Relaxed structures: Rh3NiAl6

Hydrostatic pressure was applied to Rh3NiAl6. The atoms and the lattice relaxed at each pressure.

Rh3NiAl6 (Amm2), relaxed in r2SCAN+rVV10:
{"group": "Amm2", "cell": {"a": 4.353, "b": 4.353, "c": 14.1}, "sites": [["Al", "2a", 0, 0, 0.0018], ["Al", "2a", 0, 0, 0.1921], ["Al", "2a", 0, 0, 0.8049], ["Al", "2b", 0.5, 0, 0.3046], ["Al", "2b", 0.5, 0, 0.5017], ["Al", "2b", 0.5, 0, 0.6923], ["Ni", "2a", 0, 0, 0.6062], ["Rh", "2a", 0, 0, 0.3965], ["Rh", "2b", 0.5, 0, 0.1043], ["Rh", "2b", 0.5, 0, 0.8956]]}

Rh3NiAl6 (Amm2), relaxed in HSE06:
{"group": "Amm2", "cell": {"a": 4.357, "b": 4.356, "c": 14.114}, "sites": [["Al", "2a", 0, 0, 0.0019], ["Al", "2a", 0, 0, 0.1915], ["Al", "2a", 0, 0, 0.8055], ["Al", "2b", 0.5, 0, 0.3049], ["Al", "2b", 0.5, 0, 0.5017], ["Al", "2b", 0.5, 0, 0.6917], ["Ni", "2a", 0, 0, 0.6069], ["Rh", "2a", 0, 0, 0.3958], ["Rh", "2b", 0.5, 0, 0.1044], ["Rh", "2b", 0.5, 0, 0.8957]]}

Rh3NiAl6 (Amm2), at 4 GPa, relaxed in r2SCAN:
{"group": "Amm2", "cell": {"a": 4.331, "b": 4.33, "c": 14.025}, "sites": [["Al", "2a", 0, 0, 0.0018], ["Al", "2a", 0, 0, 0.1923], ["Al", "2a", 0, 0, 0.8045], ["Al", "2b", 0.5, 0, 0.3043], ["Al", "2b", 0.5, 0, 0.5018], ["Al", "2b", 0.5, 0, 0.6925], ["Ni", "2a", 0, 0, 0.6063], ["Rh", "2a", 0, 0, 0.3965], ["Rh", "2b", 0.5, 0, 0.1044], ["Rh", "2b", 0.5, 0, 0.8956]]}

Rh3NiAl6 (Amm2), at 4 GPa, relaxed in PBEsol:
{"group": "Amm2", "cell": {"a": 4.333, "b": 4.333, "c": 13.965}, "sites": [["Al", "2a", 0, 0, 0.0017], ["Al", "2a", 0, 0, 0.1923], ["Al", "2a", 0, 0, 0.8047], ["Al", "2b", 0.5, 0, 0.3044], ["Al", "2b", 0.5, 0, 0.5017], ["Al", "2b", 0.5, 0, 0.6925], ["Ni", "2a", 0, 0, 0.6061], ["Rh", "2a", 0, 0, 0.3966], ["Rh", "2b", 0.5, 0, 0.1043], ["Rh", "2b", 0.5, 0, 0.8957]]}

Rh3NiAl6 (Amm2), at 4 GPa, relaxed in r2SCAN+rVV10:
{"group": "Amm2", "cell": {"a": 4.321, "b": 4.321, "c": 14.005}, "sites": [["Al", "2a", 0, 0, 0.0019], ["Al", "2a", 0, 0, 0.1923], ["Al", "2a", 0, 0, 0.8045], ["Al", "2b", 0.5, 0, 0.3043], ["Al", "2b", 0.5, 0, 0.5018], ["Al", "2b", 0.5, 0, 0.6925], ["Ni", "2a", 0, 0, 0.6061], ["Rh", "2a", 0, 0, 0.3967], ["Rh", "2b", 0.5, 0, 0.1043], ["Rh", "2b", 0.5, 0, 0.8957]]}

Rh3NiAl6 (Amm2), at 4 GPa, relaxed in HSE06:
{"group": "Amm2", "cell": {"a": 4.324, "b": 4.323, "c": 14.016}, "sites": [["Al", "2a", 0, 0, 0.002], ["Al", "2a", 0, 0, 0.1918], ["Al", "2a", 0, 0, 0.8051], ["Al", "2b", 0.5, 0, 0.3045], ["Al", "2b", 0.5, 0, 0.5018], ["Al", "2b", 0.5, 0, 0.692], ["Ni", "2a", 0, 0, 0.6068], ["Rh", "2a", 0, 0, 0.396], ["Rh", "2b", 0.5, 0, 0.1043], ["Rh", "2b", 0.5, 0, 0.8957]]}

Rh3NiAl6 (Amm2), at 8 GPa, relaxed in r2SCAN:
{"group": "Amm2", "cell": {"a": 4.301, "b": 4.3, "c": 13.939}, "sites": [["Al", "2a", 0, 0, 0.0019], ["Al", "2a", 0, 0, 0.1925], ["Al", "2a", 0, 0, 0.8041], ["Al", "2b", 0.5, 0, 0.304], ["Al", "2b", 0.5, 0, 0.5019], ["Al", "2b", 0.5, 0, 0.6927], ["Ni", "2a", 0, 0, 0.6062], ["Rh", "2a", 0, 0, 0.3966], ["Rh", "2b", 0.5, 0, 0.1043], ["Rh", "2b", 0.5, 0, 0.8956]]}

Rh3NiAl6 (Amm2), at 8 GPa, relaxed in PBEsol:
{"group": "Amm2", "cell": {"a": 4.303, "b": 4.302, "c": 13.877}, "sites": [["Al", "2a", 0, 0, 0.0018], ["Al", "2a", 0, 0, 0.1925], ["Al", "2a", 0, 0, 0.8043], ["Al", "2b", 0.5, 0, 0.3041], ["Al", "2b", 0.5, 0, 0.5018], ["Al", "2b", 0.5, 0, 0.6927], ["Ni", "2a", 0, 0, 0.606], ["Rh", "2a", 0, 0, 0.3967], ["Rh", "2b", 0.5, 0, 0.1043], ["Rh", "2b", 0.5, 0, 0.8957]]}

Rh3NiAl6 (Amm2), at 8 GPa, relaxed in r2SCAN+rVV10:
{"group": "Amm2", "cell": {"a": 4.292, "b": 4.291, "c": 13.921}, "sites": [["Al", "2a", 0, 0, 0.002], ["Al", "2a", 0, 0, 0.1925], ["Al", "2a", 0, 0, 0.8041], ["Al", "2b", 0.5, 0, 0.304], ["Al", "2b", 0.5, 0, 0.5019], ["Al", "2b", 0.5, 0, 0.6927], ["Ni", "2a", 0, 0, 0.606], ["Rh", "2a", 0, 0, 0.3968], ["Rh", "2b", 0.5, 0, 0.1042], ["Rh", "2b", 0.5, 0, 0.8957]]}

Rh3NiAl6 (Amm2), at 8 GPa, relaxed in HSE06:
{"group": "Amm2", "cell": {"a": 4.294, "b": 4.294, "c": 13.928}, "sites": [["Al", "2a", 0, 0, 0.0021], ["Al", "2a", 0, 0, 0.192], ["Al", "2a", 0, 0, 0.8047], ["Al", "2b", 0.5, 0, 0.3042], ["Al", "2b", 0.5, 0, 0.502], ["Al", "2b", 0.5, 0, 0.6922], ["Ni", "2a", 0, 0, 0.6067], ["Rh", "2a", 0, 0, 0.3962], ["Rh", "2b", 0.5, 0, 0.1043], ["Rh", "2b", 0.5, 0, 0.8958]]}

Rh3NiAl6 (Amm2), at 12 GPa, relaxed in r2SCAN:
{"group": "Amm2", "cell": {"a": 4.273, "b": 4.273, "c": 13.862}, "sites": [["Al", "2a", 0, 0, 0.002], ["Al", "2a", 0, 0, 0.1927], ["Al", "2a", 0, 0, 0.8038], ["Al", "2b", 0.5, 0, 0.3038], ["Al", "2b", 0.5, 0, 0.502], ["Al", "2b", 0.5, 0, 0.6929], ["Ni", "2a", 0, 0, 0.6061], ["Rh", "2a", 0, 0, 0.3968], ["Rh", "2b", 0.5, 0, 0.1043], ["Rh", "2b", 0.5, 0, 0.8957]]}

Rh3NiAl6 (Amm2), at 12 GPa, relaxed in PBEsol:
{"group": "Amm2", "cell": {"a": 4.275, "b": 4.274, "c": 13.798}, "sites": [["Al", "2a", 0, 0, 0.0019], ["Al", "2a", 0, 0, 0.1927], ["Al", "2a", 0, 0, 0.8039], ["Al", "2b", 0.5, 0, 0.3039], ["Al", "2b", 0.5, 0, 0.5019], ["Al", "2b", 0.5, 0, 0.6929], ["Ni", "2a", 0, 0, 0.606], ["Rh", "2a", 0, 0, 0.3968], ["Rh", "2b", 0.5, 0, 0.1042], ["Rh", "2b", 0.5, 0, 0.8958]]}

Rh3NiAl6 (Amm2), at 12 GPa, relaxed in r2SCAN+rVV10:
{"group": "Amm2", "cell": {"a": 4.265, "b": 4.264, "c": 13.844}, "sites": [["Al", "2a", 0, 0, 0.0021], ["Al", "2a", 0, 0, 0.1927], ["Al", "2a", 0, 0, 0.8038], ["Al", "2b", 0.5, 0, 0.3037], ["Al", "2b", 0.5, 0, 0.502], ["Al", "2b", 0.5, 0, 0.6929], ["Ni", "2a", 0, 0, 0.606], ["Rh", "2a", 0, 0, 0.3969], ["Rh", "2b", 0.5, 0, 0.1042], ["Rh", "2b", 0.5, 0, 0.8958]]}

Rh3NiAl6 (Amm2), at 12 GPa, relaxed in HSE06:
{"group": "Amm2", "cell": {"a": 4.266, "b": 4.266, "c": 13.849}, "sites": [["Al", "2a", 0, 0, 0.0022], ["Al", "2a", 0, 0, 0.1922], ["Al", "2a", 0, 0, 0.8043], ["Al", "2b", 0.5, 0, 0.3039], ["Al", "2b", 0.5, 0, 0.5021], ["Al", "2b", 0.5, 0, 0.6924], ["Ni", "2a", 0, 0, 0.6066], ["Rh", "2a", 0, 0, 0.3963], ["Rh", "2b", 0.5, 0, 0.1042], ["Rh", "2b", 0.5, 0, 0.8958]]}
